Relaxed structures from a DFT study of As on O's site in Pb2ZrTiO6 (R3m)

They can include metastable forms and reference structures, such as a clean host or a free molecule. Learned potentials proposed many of the starting structures, and made any amorphous part.

A periodic cell (AsO35Pb12Ti6Zr6, charge +5), relaxed in r2SCAN:
60
Lattice="5.7339 -6.621 -4.7477 -2.867 8.2762 -4.7477 5.7339 6.621 4.7477" pbc="T T T"
O 4.122 2.517 -7.584
Ti 2.807 1.656 -6.342
O 4.14 5.973 -5.423
O 2.697 3.35 -5.309
O 4.108 0.885 -5.184
O 7.062 5.767 -5.161
O 5.779 -1.69 -5.114
O 1.271 5.816 -5.075
Pb 6.05 3.244 -4.963
Pb 0.223 3.225 -4.902
Zr 5.41 0.043 -4.027
Zr 2.967 4.951 -4.023
Zr 8.717 4.972 -3.889
O 5.843 1.639 -2.757
O 4.328 4.083 -2.77
O 7.094 4.104 -2.835
O 2.799 6.744 -2.849
O 8.477 6.718 -2.814
O 4.192 9.121 -2.769
O 7.197 9.067 -2.804
Pb 5.842 -3.475 -2.667
O 4.282 -0.879 -2.654
O 1.41 4.221 -2.728
Pb 0.322 6.528 -2.737
O 1.393 9.066 -2.693
Pb 5.966 6.423 -2.559
Pb 2.725 1.417 -2.509
Pb 8.908 2.047 -2.332
Ti 2.856 8.377 -1.724
Ti 5.851 3.168 -1.621
Ti 8.717 -1.758 -1.458
Ti 2.922 -1.7 -1.473
Ti 0.1 3.417 -1.48
Pb 3.149 4.426 -0.813
O 8.398 0.004 -0.606
O 5.715 4.98 -0.561
O 6.979 7.557 -0.573
O 2.721 0.002 -0.479
O 1.499 2.538 -0.541
O 4.31 2.513 -0.506
O 10.079 2.521 -0.461
O 7.217 2.602 -0.48
O 1.376 7.47 -0.513
O 2.767 9.934 -0.513
O 4.206 12.491 -0.544
Pb 5.895 -0.105 -0.304
Pb 0.19 -0.053 -0.152
O 3.899 7.345 -0.245
Pb 8.478 4.797 -0.084
As 2.599 6.579 0.703
Zr 8.649 1.564 0.849
Zr 2.875 1.67 0.908
Zr 5.771 6.587 0.851
O 8.498 3.387 1.947
O 2.684 3.468 1.945
O 4.07 5.837 1.889
O 7.246 5.783 1.91
O 5.75 8.381 1.924
O 4.369 10.73 2.037
Pb 6.004 3.274 2.183

A periodic cell (AsO77Pb26Ti13Zr13, charge +5), relaxed in r2SCAN:
130
Lattice="11.4679 -3.3105 4.7477 8.6009 1.6552 -9.4954 2.867 8.2762 9.4954" pbc="T T T"
O 9.876 2.507 -7.649
Ti 8.664 1.611 -6.285
O 8.623 3.334 -5.377
O 15.749 0.831 -5.335
O 7.147 0.893 -5.307
O 10.034 0.859 -5.292
O 12.877 0.878 -5.3
Pb 11.574 3.199 -4.853
Zr 8.655 4.95 -4.058
Zr 11.501 -0.016 -3.851
Zr 17.227 0.062 -3.936
O 13.039 -0.853 -2.857
O 15.737 -0.917 -2.898
O 18.635 -0.907 -2.858
O 5.754 1.749 -2.864
O 11.472 1.786 -2.873
O 17.09 1.789 -2.865
O 12.791 4.147 -2.871
O 7.155 4.18 -2.816
O 10.068 4.198 -2.799
Pb 8.546 1.345 -2.554
Pb 11.583 6.412 -2.6
Pb 14.409 1.594 -2.449
Ti 14.239 -1.673 -1.51
Ti 5.649 3.259 -1.517
Ti 11.54 3.269 -1.521
Ti 17.226 3.3 -1.525
Pb 8.582 4.404 -0.904
O 2.841 0.006 -0.562
O 14.387 0.031 -0.588
O 7.211 2.531 -0.603
O 15.698 2.607 -0.559
O 11.506 4.999 -0.587
O 17.214 4.997 -0.572
O 12.749 7.571 -0.624
O 8.599 0.016 -0.54
O 4.313 2.534 -0.496
O 12.896 2.494 -0.549
O 18.547 2.515 -0.491
O 10.01 2.579 -0.541
O 9.677 7.328 -0.28
Pb 5.786 -0.068 -0.079
Pb 14.443 4.789 -0.122
Pb 11.387 -0.061 -0.045
Pb 17.217 -0.1 -0.034
Zr 2.887 1.606 0.84
As 8.545 6.553 0.823
Zr 11.615 6.611 0.803
Zr 14.362 1.596 0.861
Zr 8.594 1.73 0.919
Zr 17.129 6.616 0.855
O 2.722 3.42 1.848
O 19.931 3.419 1.835
O 9.839 5.838 1.844
O 18.754 5.858 1.822
O 11.442 -1.538 1.875
O 4.372 0.836 1.927
O 7.073 0.788 1.865
O 10.094 0.833 1.9
O 12.782 0.846 1.868
O 15.917 0.833 1.899
O 14.195 3.404 1.88
O 8.389 3.535 1.913
O 15.656 5.741 1.917
O 12.972 5.797 1.918
O 11.484 8.387 1.856
Pb 17.4 3.101 2.113
Pb 14.224 -1.857 2.212
Pb 8.556 -1.539 2.244
Pb 5.722 3.227 2.22
Pb 11.676 3.157 2.202
Pb 14.4 8.206 2.307
Pb 8.57 8.799 2.413
Ti 19.953 5.109 3.06
Ti 5.716 0.006 3.231
Ti 11.48 -0.014 3.228
Ti 14.277 4.985 3.211
Ti 8.651 4.857 3.369
O 12.786 4.244 4.146
O 7.027 4.284 4.123
O 18.513 4.273 4.118
O 8.48 6.617 4.112
O 20.032 6.665 4.133
O 12.899 -0.808 4.165
O 10.021 -0.745 4.201
O 5.734 1.665 4.192
O 11.557 1.674 4.188
O 17.285 1.664 4.196
O 4.197 4.079 4.217
O 14.283 6.653 4.184
O 9.947 4.116 4.321
O 15.579 4.12 4.3
Pb 14.249 1.526 4.624
Pb 5.722 6.603 4.614
Pb 8.63 1.632 4.718
Pb 11.571 6.571 4.686
Pb 17.296 6.641 4.681
Zr 16.983 3.386 5.429
Zr 5.746 3.313 5.579
Zr 11.505 3.289 5.629
Zr 8.574 8.198 5.606
O 7.296 2.563 6.605
O 13.126 2.586 6.581
O 5.591 5.098 6.607
O 10.15 7.469 6.627
O 4.435 7.555 6.622
O 15.862 2.315 6.703
O 10.005 2.409 6.673
O 17.232 4.999 6.669
O 11.489 5.076 6.655
O 7.07 7.403 6.653
O 12.819 7.438 6.65
Pb 11.639 -0.129 6.91
Pb 8.604 4.889 7.047
Pb 14.221 4.916 7.043
Ti 14.399 1.661 7.951
Ti 5.714 6.596 7.953
Ti 11.435 6.585 8.023
O 12.825 0.963 8.867
O 14.386 3.331 8.928
O 7.089 5.766 8.927
O 9.956 5.878 8.92
O 12.868 5.792 8.976
O 15.76 5.857 8.982
O 18.666 5.895 8.95
Pb 11.446 3.179 9.322
Pb 2.907 8.237 9.41
Zr 14.284 4.918 10.386
O 8.543 6.735 11.361
O 12.892 3.972 11.5

A periodic cell (AsO35Pb12Ti6Zr6, charge +5), relaxed in HSE06:
60
Lattice="5.7339 -6.621 -4.7477 -2.867 8.2762 -4.7477 5.7339 6.621 4.7477" pbc="T T T"
O 4.12 2.526 -7.595
Ti 2.794 1.661 -6.324
O 4.167 5.951 -5.402
O 2.705 3.35 -5.314
O 4.107 0.886 -5.21
O 7.075 5.78 -5.184
O 5.769 -1.668 -5.147
O 1.286 5.83 -5.119
Pb 0.223 3.213 -4.855
Pb 6.059 3.254 -4.934
Zr 5.38 0.06 -4.043
Zr 2.963 4.949 -4.01
Zr 8.726 4.974 -3.876
O 7.084 4.097 -2.858
O 2.774 6.749 -2.873
O 5.803 1.663 -2.791
O 4.303 4.103 -2.754
O 8.474 6.72 -2.827
O 4.182 9.108 -2.78
O 7.205 9.064 -2.813
O 4.241 -0.869 -2.703
O 1.381 4.23 -2.748
Pb 0.328 6.534 -2.725
O 1.41 9.066 -2.718
Pb 5.863 -3.477 -2.619
Pb 2.709 1.414 -2.469
Pb 5.979 6.417 -2.529
Pb 8.942 2.016 -2.307
Ti 2.847 8.403 -1.74
Ti 5.865 3.155 -1.618
Ti 2.924 -1.695 -1.456
Ti 0.102 3.44 -1.453
Ti 8.731 -1.758 -1.446
Pb 3.204 4.407 -0.787
O 8.419 -0.016 -0.586
O 5.725 4.972 -0.569
O 6.987 7.552 -0.572
O 2.726 0.005 -0.495
O 4.307 2.523 -0.511
O 10.076 2.514 -0.471
O 1.502 2.569 -0.548
O 7.216 2.571 -0.518
O 1.378 7.473 -0.521
O 2.765 9.947 -0.539
O 4.225 12.478 -0.532
Pb 5.931 -0.14 -0.286
O 3.893 7.343 -0.258
Pb 0.18 -0.054 -0.108
Pb 8.465 4.79 -0.048
As 2.596 6.607 0.672
Zr 8.657 1.564 0.862
Zr 2.873 1.677 0.913
Zr 5.76 6.582 0.858
O 8.476 3.383 1.93
O 4.056 5.838 1.868
O 7.225 5.777 1.904
O 5.755 8.371 1.908
O 2.692 3.455 1.958
O 4.351 10.698 2.029
Pb 6.007 3.29 2.226

A periodic cell (AsO35Pb12Ti6Zr6, charge +4, net moment 1 μB), relaxed in HSE06:
60
Lattice="5.7339 -6.621 -4.7477 -2.867 8.2762 -4.7477 5.7339 6.621 4.7477" pbc="T T T"
O 4.092 2.53 -7.629
Ti 2.869 1.687 -6.283
O 1.731 6.024 -5.508
O 4.269 0.902 -5.321
O 7.273 5.789 -5.263
O 4.32 5.888 -5.284
O 5.668 -1.726 -5.159
O 2.701 3.274 -5.247
Pb 0.23 3.166 -4.998
Pb 6.094 3.256 -4.978
Zr 5.568 0.104 -4.104
Zr 2.944 4.931 -3.869
Zr 8.791 4.969 -3.866
Pb 5.513 -3.78 -3.142
O 4.081 -0.729 -2.884
O 1.289 4.182 -2.88
O 8.527 6.718 -2.856
O 5.654 1.737 -2.824
O 7.061 4.173 -2.824
O 2.713 6.703 -2.788
O 7.125 9.034 -2.798
O 4.136 9.143 -2.771
O 4.281 4.086 -2.745
Pb 0.302 6.814 -2.66
O 1.287 9.1 -2.709
Pb 8.951 1.668 -2.621
Pb 6.031 6.545 -2.554
Pb 3.074 1.744 -2.49
Ti 2.851 -1.519 -1.609
As 6.018 -1.534 -1.594
Ti 5.854 3.337 -1.637
Ti 0.094 3.408 -1.612
Ti 8.962 -1.686 -1.528
Ti 2.962 8.227 -1.45
O 8.534 -0.056 -0.648
O 7.132 7.467 -0.565
O 2.783 -0.043 -0.464
O 1.33 2.472 -0.519
O 4.225 2.511 -0.503
O 7.057 2.504 -0.482
O 10.002 2.48 -0.488
O 5.64 4.966 -0.542
O 4.254 7.443 -0.492
O 1.422 7.46 -0.456
O 4.473 12.338 -0.494
O 2.787 9.869 -0.422
Pb 3.21 4.971 -0.331
Pb 0.265 -0.056 -0.191
Pb 8.756 4.711 -0.241
Pb 5.563 0.553 0.106
Zr 8.574 1.494 0.736
Zr 5.844 6.609 0.828
Zr 2.801 1.858 0.92
O 8.566 3.366 1.823
O 4.138 5.848 1.847
O 2.72 3.592 1.907
O 5.659 8.371 1.863
O 7.134 5.688 2.051
O 4.286 10.661 2.093
Pb 6.146 3.28 2.228

A periodic cell (AsO35Pb12Ti6Zr6, charge +3), relaxed in HSE06:
60
Lattice="5.7339 -6.621 -4.7477 -2.867 8.2762 -4.7477 5.7339 6.621 4.7477" pbc="T T T"
O 4.196 2.47 -7.616
Ti 2.85 1.685 -6.312
Ti 5.83 6.61 -5.699
O 2.725 3.318 -5.353
O 4.194 0.902 -5.257
O 7.299 5.603 -5.259
O 1.421 5.857 -5.317
O 5.721 -1.697 -5.206
O 4.341 5.782 -5.134
Pb 5.922 3.317 -4.766
Zr 5.545 0.099 -4.069
Zr 2.849 4.9 -4.037
Zr 8.705 5.046 -3.8
As 8.033 -1.29 -3.171
O 4.185 -0.802 -2.858
O 4.301 3.995 -2.887
O 2.697 6.642 -2.851
O 1.433 9.068 -2.877
O 5.807 1.692 -2.84
O 1.326 4.059 -2.847
O 7.114 4.088 -2.829
O 8.461 6.75 -2.792
O 4.144 9.088 -2.779
O 7.257 9.18 -2.825
Pb 5.431 -3.439 -2.569
Pb 0.244 6.85 -2.635
Pb 2.887 1.654 -2.481
Pb 8.799 1.93 -2.469
Pb 5.941 6.581 -2.407
Ti 2.863 -1.608 -1.462
Ti 5.793 3.205 -1.526
Ti 0.017 3.406 -1.459
Ti 2.885 8.318 -1.446
Pb 3.155 5.013 -1.004
O 1.379 2.399 -0.589
O 4.3 2.441 -0.599
O 5.646 4.937 -0.611
O 1.321 7.518 -0.619
O 2.829 0.004 -0.516
O 7.147 2.519 -0.479
O 10.058 2.458 -0.494
O 4.165 7.32 -0.541
O 7.068 7.474 -0.541
O 4.355 12.366 -0.515
O 2.877 9.85 -0.439
O 8.611 -0.025 -0.291
Pb 0.045 0.251 -0.106
Pb 5.681 0.021 -0.008
Pb 8.532 4.93 0.011
Pb 5.767 9.851 -0.006
Zr 2.844 1.749 0.83
Zr 8.527 1.655 0.926
Zr 5.7 6.597 0.854
O 2.701 3.582 1.784
O 8.657 3.438 1.91
O 7.125 5.657 1.913
O 5.615 8.3 1.87
O 4.018 5.771 1.979
O 4.333 10.614 1.99
Pb 5.853 3.319 2.379

A periodic cell (AsO35Pb12Ti6Zr6, charge +2, net moment 1 μB), relaxed in HSE06:
60
Lattice="5.7339 -6.621 -4.7477 -2.867 8.2762 -4.7477 5.7339 6.621 4.7477" pbc="T T T"
O 4.364 2.438 -7.613
O 1.584 2.595 -7.507
Ti 2.702 1.697 -6.256
Ti 6.074 6.615 -5.779
O 4.227 0.827 -5.387
O 1.477 5.796 -5.357
O 5.701 -1.707 -5.345
O 7.304 5.325 -5.292
O 2.959 3.262 -5.222
O 4.619 5.677 -4.996
O 6.028 8.117 -4.855
Pb 5.628 3.437 -4.847
Zr 5.487 0.054 -4.125
Zr 2.834 5.028 -4.071
Zr 8.662 5.026 -3.792
As 7.488 -1.434 -2.896
O 8.597 6.751 -2.855
O 4.241 -0.898 -2.845
O 5.929 1.518 -2.808
O 7.219 3.948 -2.754
O 4.43 4.003 -2.777
O 1.52 4.061 -2.802
O 2.954 6.606 -2.77
O 1.525 9.13 -2.823
Pb 5.267 -3.344 -2.664
Pb 2.592 1.903 -2.658
Pb 8.316 1.864 -2.688
Pb -0.139 7.006 -2.7
O 4.32 8.966 -2.693
Pb 5.474 6.779 -2.469
Ti 2.781 8.396 -1.561
Ti 2.839 -1.536 -1.526
Ti -0.109 3.349 -1.503
Ti 5.678 3.375 -1.514
Pb 2.656 5.254 -0.867
O 1.444 2.427 -0.583
O 1.413 7.362 -0.638
O 2.955 -0.048 -0.452
O 7.167 2.331 -0.534
O 4.41 2.358 -0.526
O 10.121 2.435 -0.463
O 4.239 7.272 -0.466
O 7.181 7.44 -0.492
O 4.357 12.376 -0.543
Pb 5.507 0.274 -0.381
O 5.829 4.837 -0.421
O 3.014 9.719 -0.359
Pb 0.024 0.286 -0.093
Pb 8.355 5.055 -0.12
Pb 5.564 9.923 -0.095
Zr 2.838 1.833 0.806
Zr 8.489 1.664 0.852
Zr 5.584 6.613 0.936
O 2.669 3.623 1.816
O 8.648 3.394 1.886
O 7.278 5.714 1.902
O 5.838 8.355 1.873
O 4.429 10.633 1.888
Pb 5.84 3.537 2.268
O 4.503 5.626 2.316

A periodic cell (AsO35Pb12Ti6Zr6, charge +1), relaxed in HSE06:
60
Lattice="5.7339 -6.621 -4.7477 -2.867 8.2762 -4.7477 5.7339 6.621 4.7477" pbc="T T T"
O 4.364 2.436 -7.61
Ti 2.697 1.708 -6.254
Ti 6.068 6.601 -5.835
O 4.205 0.78 -5.414
O 1.519 5.831 -5.363
O 5.708 -1.729 -5.322
O 7.302 5.302 -5.332
O 2.938 3.254 -5.23
O 4.67 5.625 -4.921
O 6.026 8.088 -4.879
Pb 5.649 3.452 -4.822
Zr 5.495 0.049 -4.128
Zr 2.848 5.024 -4.024
Zr 8.645 5.013 -3.814
O 4.16 -0.894 -2.901
O 8.584 6.736 -2.887
As 7.405 -1.283 -2.835
O 5.927 1.482 -2.79
O 4.393 3.936 -2.775
O 7.18 3.945 -2.787
O 1.482 4.039 -2.845
O 2.95 6.622 -2.783
O 7.288 9.147 -2.768
O 1.521 9.16 -2.834
Pb 8.346 1.825 -2.678
Pb -0.132 7.019 -2.705
O 4.325 8.954 -2.722
Pb 5.339 -3.268 -2.649
Pb 2.643 1.921 -2.616
Pb 5.481 6.792 -2.511
Ti 2.781 8.395 -1.578
Ti 2.853 -1.524 -1.531
Ti -0.099 3.346 -1.516
Ti 5.684 3.364 -1.499
Pb 2.69 5.292 -0.73
O 1.379 7.401 -0.695
O 1.446 2.422 -0.594
O 2.943 -0.044 -0.459
O 7.163 2.323 -0.538
O 4.394 2.358 -0.52
O 10.116 2.415 -0.493
O 4.206 7.247 -0.453
O 7.175 7.42 -0.49
O 4.369 12.369 -0.541
O 5.815 4.824 -0.422
O 3.035 9.71 -0.369
Pb 5.525 0.263 -0.339
Pb 0.031 0.253 -0.082
Pb 8.386 5.083 -0.107
Pb 5.604 9.952 -0.078
Zr 8.525 1.671 0.847
Zr 2.829 1.897 0.844
Zr 5.606 6.62 0.934
O 2.604 3.687 1.818
O 8.623 3.376 1.894
O 7.263 5.701 1.897
O 5.809 8.356 1.864
O 4.422 10.654 1.889
Pb 5.889 3.546 2.259
O 4.568 5.605 2.327

A periodic cell (AsO35Pb12Ti6Zr6, net moment 1 μB), relaxed in HSE06:
60
Lattice="5.7339 -6.621 -4.7477 -2.867 8.2762 -4.7477 5.7339 6.621 4.7477" pbc="T T T"
O 4.38 2.4 -7.598
O 1.613 2.577 -7.545
Ti 2.691 1.716 -6.27
Ti 6.046 6.527 -5.918
O 4.176 0.749 -5.494
O 1.55 5.812 -5.385
O 5.704 -1.729 -5.262
O 7.346 5.36 -5.294
O 2.995 3.238 -5.194
Pb 5.591 3.459 -4.981
O 4.65 5.623 -4.926
O 6.062 8.03 -4.897
Zr 5.428 0.159 -4.104
Zr 2.826 5.011 -3.987
Zr 8.643 4.997 -3.788
O 4.152 -0.886 -2.93
O 5.731 1.72 -2.913
O 8.567 6.76 -2.939
O 1.582 9.064 -2.866
O 1.471 4.047 -2.809
O 2.967 6.621 -2.772
Pb 5.414 -3.12 -2.691
As 7.305 -0.895 -2.695
O 7.194 4.006 -2.737
O 4.373 4.055 -2.715
Pb -0.158 6.981 -2.715
O 4.364 8.929 -2.702
Pb 2.607 1.914 -2.575
Pb 8.382 1.867 -2.642
Pb 5.457 6.727 -2.551
Ti 5.646 3.357 -1.559
Ti 2.791 8.356 -1.572
Ti 2.815 -1.568 -1.535
Ti -0.085 3.365 -1.496
O 1.347 7.398 -0.71
O 7.175 2.239 -0.569
O 1.458 2.471 -0.552
Pb 2.614 5.301 -0.563
O 2.953 -0.09 -0.482
O 4.397 2.343 -0.534
O 10.094 2.407 -0.542
O 7.153 7.454 -0.518
O 4.4 12.334 -0.545
O 5.831 4.797 -0.393
O 4.18 7.218 -0.432
O 3.039 9.714 -0.388
Pb 5.513 0.222 -0.313
Pb 0.001 0.218 -0.08
Pb 8.375 5.002 -0.098
Pb 5.56 9.956 -0.113
Zr 8.546 1.632 0.845
Zr 2.862 1.857 0.869
Zr 5.633 6.614 0.909
O 8.656 3.38 1.831
O 7.28 5.706 1.899
O 5.821 8.354 1.867
O 4.465 10.685 1.895
O 2.983 3.374 2.055
Pb 5.736 3.504 2.187
O 4.574 5.605 2.289

A periodic cell (AsO35Pb12Ti6Zr6, charge -1), relaxed in HSE06:
60
Lattice="5.7339 -6.621 -4.7477 -2.867 8.2762 -4.7477 5.7339 6.621 4.7477" pbc="T T T"
O 4.313 2.38 -7.692
Ti 2.709 1.685 -6.272
Ti 6.008 6.53 -5.954
O 4.282 0.885 -5.516
O 5.708 -1.671 -5.381
O 1.614 5.869 -5.417
O 3.022 3.31 -5.309
O 7.52 5.683 -5.288
Pb 5.618 3.422 -4.998
O 4.726 5.631 -4.885
Zr 5.411 0.145 -4.075
Zr 2.847 4.998 -3.965
Zr 8.613 4.929 -3.777
O 4.063 -0.827 -2.997
O 5.706 1.783 -2.942
O 1.43 4.021 -2.929
O 8.637 6.708 -2.869
O 1.509 8.929 -2.873
O 7.099 4.066 -2.809
O 3.003 6.625 -2.802
O 4.308 8.958 -2.776
O 7.28 9.095 -2.793
As 7.169 -0.977 -2.661
Pb 8.229 1.655 -2.657
O 4.311 4.042 -2.726
Pb -0.156 6.918 -2.702
Pb 5.476 -3.287 -2.643
Pb 2.577 1.842 -2.554
Pb 5.432 6.709 -2.554
Ti 5.611 3.368 -1.576
Ti 2.79 8.335 -1.558
Ti 2.819 -1.615 -1.526
Ti -0.106 3.322 -1.49
O 7.19 2.282 -0.61
O 1.42 7.396 -0.633
O 2.934 -0.059 -0.538
O 4.423 2.385 -0.486
O 10.14 2.441 -0.463
O 1.508 2.571 -0.538
O 5.826 4.854 -0.451
O 4.249 7.364 -0.46
O 2.925 9.824 -0.498
Pb 2.512 5.193 -0.418
O 7.248 7.456 -0.432
O 4.532 12.312 -0.445
Pb 5.558 0.151 -0.293
O 8.905 -0.189 -0.225
Pb 8.368 4.945 -0.053
Pb 5.598 9.945 -0.063
Zr 8.535 1.619 0.83
Zr 2.881 1.783 0.86
Zr 5.613 6.597 0.89
O 8.679 3.364 1.852
O 7.202 5.615 1.925
O 5.867 8.301 1.949
O 4.44 10.599 1.875
O 4.429 5.608 2.11
O 3.135 3.171 2.209
Pb 5.662 3.458 2.183
Pb 5.711 6.688 4.701

A periodic cell (AsO35Pb12Ti6Zr6, charge +4, net moment 1 μB), relaxed in DD-RSH-CAM:
60
Lattice="5.7339 -6.621 -4.7477 -2.867 8.2762 -4.7477 5.7339 6.621 4.7477" pbc="T T T"
O 4.085 2.53 -7.631
Ti 2.86 1.693 -6.284
O 1.729 6.039 -5.513
O 4.242 0.91 -5.32
O 2.693 3.275 -5.252
O 4.31 5.903 -5.289
O 5.651 -1.703 -5.192
O 7.266 5.785 -5.25
Pb 0.244 3.154 -4.961
Pb 6.112 3.265 -4.968
Zr 5.541 0.119 -4.115
Zr 2.951 4.933 -3.864
Pb 5.506 -3.787 -3.143
O 4.084 -0.741 -2.896
O 1.305 4.161 -2.874
O 8.523 6.714 -2.856
O 5.634 1.751 -2.839
O 7.066 4.16 -2.823
O 2.708 6.694 -2.772
O 7.138 9.047 -2.816
O 4.129 9.125 -2.777
O 4.285 4.096 -2.741
O 1.285 9.091 -2.746
Pb 8.979 1.661 -2.596
Pb 0.329 6.825 -2.646
Pb 3.065 1.752 -2.468
Pb 6.046 6.541 -2.546
Ti 2.857 -1.508 -1.62
As 6.015 -1.545 -1.596
Ti 5.854 3.329 -1.642
Ti 0.092 3.426 -1.603
Ti 8.966 -1.693 -1.518
Ti 2.965 8.226 -1.444
O 8.568 -0.06 -0.643
O 5.641 4.964 -0.556
O 7.113 7.484 -0.575
O 2.775 -0.031 -0.506
O 1.317 2.497 -0.502
O 4.216 2.511 -0.51
O 7.043 2.49 -0.49
O 9.99 2.499 -0.489
O 4.232 7.43 -0.476
O 1.382 7.492 -0.489
O 4.448 12.366 -0.513
O 2.785 9.87 -0.445
Pb 3.238 4.977 -0.318
Pb 0.28 -0.091 -0.166
Pb 8.747 4.683 -0.212
Pb 5.555 0.572 0.109
Zr 8.562 1.481 0.74
Zr 5.851 6.604 0.837
Zr 2.789 1.871 0.926
Zr 3.064 11.587 0.882
O 8.559 3.355 1.816
O 2.75 3.579 1.929
O 4.168 5.825 1.867
O 5.666 8.361 1.87
O 7.157 5.679 2.023
O 4.306 10.645 2.062
Pb 6.161 3.277 2.259

A periodic cell (AsO35Pb12Ti6Zr6, charge +3), relaxed in DD-RSH-CAM:
60
Lattice="5.7339 -6.621 -4.7477 -2.867 8.2762 -4.7477 5.7339 6.621 4.7477" pbc="T T T"
O 4.185 2.467 -7.633
Ti 2.849 1.69 -6.312
Ti 5.832 6.617 -5.653
O 2.739 3.324 -5.361
O 4.196 0.91 -5.271
O 1.416 5.85 -5.33
O 5.716 -1.684 -5.236
O 7.304 5.613 -5.229
O 4.351 5.784 -5.102
Pb 5.923 3.326 -4.742
Zr 5.532 0.109 -4.087
Zr 2.847 4.898 -4.038
Zr 8.705 5.051 -3.786
As 8.065 -1.337 -3.14
O 4.177 -0.803 -2.882
O 5.779 1.708 -2.862
O 4.293 4.012 -2.872
O 1.423 9.044 -2.9
O 1.324 4.052 -2.849
O 7.119 4.075 -2.827
O 2.688 6.632 -2.845
O 8.468 6.755 -2.782
O 4.134 9.08 -2.787
O 7.26 9.197 -2.825
Pb 5.416 -3.439 -2.556
Pb 0.255 6.852 -2.623
Pb 2.894 1.661 -2.46
Pb 8.807 1.929 -2.455
Pb 5.961 6.581 -2.381
Pb 2.969 11.606 -2.337
Ti 2.857 -1.615 -1.469
Ti 5.793 3.197 -1.524
Ti 0.019 3.414 -1.461
Ti 2.884 8.324 -1.448
Pb 3.169 5.034 -1.012
O 1.373 2.401 -0.596
O 4.301 2.434 -0.61
O 5.638 4.932 -0.627
O 4.165 7.323 -0.559
O 1.325 7.521 -0.628
O 2.828 0.001 -0.542
O 7.143 2.508 -0.491
O 10.057 2.466 -0.507
O 7.075 7.474 -0.542
O 2.871 9.859 -0.467
O 4.346 12.377 -0.519
O 8.622 -0.012 -0.28
Pb 0.042 0.273 -0.097
Pb 5.685 0.023 0.008
Pb 8.536 4.926 0.029
Pb 5.759 9.849 0.024
Zr 2.837 1.742 0.814
Zr 8.513 1.657 0.931
Zr 5.695 6.59 0.853
O 2.721 3.55 1.769
O 8.661 3.44 1.907
O 7.136 5.665 1.896
O 5.615 8.289 1.858
O 4.032 5.749 1.98
O 4.336 10.595 1.978

A periodic cell (AsO35Pb12Ti6Zr6, charge +2, net moment 1 μB), relaxed in DD-RSH-CAM:
60
Lattice="5.7339 -6.621 -4.7477 -2.867 8.2762 -4.7477 5.7339 6.621 4.7477" pbc="T T T"
O 4.365 2.427 -7.655
O 1.578 2.564 -7.518
Ti 2.705 1.691 -6.248
Ti 6.058 6.644 -5.774
O 5.707 -1.696 -5.381
O 4.248 0.865 -5.39
O 1.489 5.814 -5.36
O 7.31 5.396 -5.255
O 2.954 3.276 -5.248
O 4.635 5.681 -4.983
Pb 5.631 3.47 -4.816
Zr 5.478 0.044 -4.134
Zr 2.843 5.026 -4.081
Zr 8.66 5.037 -3.775
As 7.488 -1.495 -2.905
O 4.225 -0.915 -2.878
O 5.944 1.493 -2.817
O 7.216 3.932 -2.764
O 4.446 3.981 -2.785
O 1.536 4.054 -2.821
O 2.972 6.583 -2.756
O 8.621 6.737 -2.817
O 1.523 9.092 -2.848
Pb 2.58 1.913 -2.66
Pb 8.276 1.857 -2.665
Pb -0.139 7.039 -2.694
O 4.311 8.956 -2.71
Pb 5.246 -3.379 -2.643
Pb 5.466 6.791 -2.459
Ti 2.783 8.404 -1.574
Ti 2.844 -1.544 -1.529
Ti -0.115 3.347 -1.505
Ti 5.677 3.388 -1.503
Pb 2.628 5.269 -0.878
O 1.441 2.43 -0.594
O 1.436 7.359 -0.645
O 2.973 -0.048 -0.485
O 4.425 2.356 -0.53
O 7.173 2.355 -0.535
O 4.258 7.296 -0.468
O 7.202 7.445 -0.478
O 4.371 12.384 -0.532
Pb 5.498 0.283 -0.372
O 10.144 2.451 -0.438
O 5.823 4.854 -0.434
O 2.997 9.74 -0.399
O 8.87 -0.126 -0.138
Pb 0.01 0.296 -0.062
Pb 8.344 5.059 -0.089
Pb 5.548 9.898 -0.073
Zr 2.84 1.83 0.784
Zr 8.477 1.663 0.852
Zr 5.578 6.609 0.955
O 2.679 3.59 1.816
O 8.655 3.376 1.904
O 7.259 5.677 1.9
O 5.845 8.347 1.878
O 4.426 10.611 1.878
Pb 5.837 3.554 2.328
O 4.492 5.619 2.307

A periodic cell (AsO35Pb12Ti6Zr6, charge +1), relaxed in DD-RSH-CAM:
60
Lattice="5.7339 -6.621 -4.7477 -2.867 8.2762 -4.7477 5.7339 6.621 4.7477" pbc="T T T"
O 4.367 2.435 -7.651
Ti 2.701 1.696 -6.239
Ti 6.059 6.617 -5.823
O 5.706 -1.719 -5.359
O 4.23 0.817 -5.41
O 1.519 5.836 -5.367
O 2.936 3.263 -5.253
O 7.314 5.366 -5.277
O 4.674 5.63 -4.918
Pb 5.655 3.477 -4.802
Zr 5.489 0.037 -4.135
Zr 2.848 5.028 -4.032
Zr 8.657 5.013 -3.788
As 7.402 -1.344 -2.852
O 4.147 -0.911 -2.925
O 1.49 4.025 -2.864
O 8.615 6.723 -2.853
O 1.518 9.125 -2.861
O 5.939 1.458 -2.803
O 4.415 3.923 -2.786
O 7.184 3.927 -2.788
O 2.965 6.61 -2.78
O 7.288 9.108 -2.774
Pb 8.298 1.811 -2.669
Pb -0.137 7.043 -2.699
O 4.313 8.944 -2.738
Pb 5.318 -3.288 -2.635
Pb 2.635 1.94 -2.614
Pb 5.473 6.819 -2.488
Ti 2.778 8.411 -1.588
Ti 2.855 -1.532 -1.528
Ti -0.105 3.341 -1.507
Ti 5.687 3.375 -1.492
Pb 2.683 5.329 -0.744
O 1.398 7.393 -0.705
O 1.449 2.433 -0.596
O 2.956 -0.046 -0.493
O 7.169 2.33 -0.543
O 4.405 2.357 -0.529
O 10.128 2.426 -0.474
O 4.224 7.265 -0.462
O 7.195 7.426 -0.474
O 4.37 12.384 -0.537
O 5.806 4.83 -0.438
O 3.013 9.735 -0.412
Pb 5.506 0.27 -0.342
O 8.869 -0.161 -0.157
Pb 0.021 0.269 -0.052
Pb 8.372 5.076 -0.083
Pb 5.601 9.934 -0.043
Zr 2.833 1.898 0.824
Zr 8.52 1.671 0.854
Zr 5.599 6.613 0.949
O 2.616 3.659 1.822
O 8.624 3.368 1.901
O 7.257 5.675 1.895
O 5.819 8.346 1.876
O 4.426 10.617 1.883
Pb 5.879 3.565 2.309
O 4.555 5.602 2.322
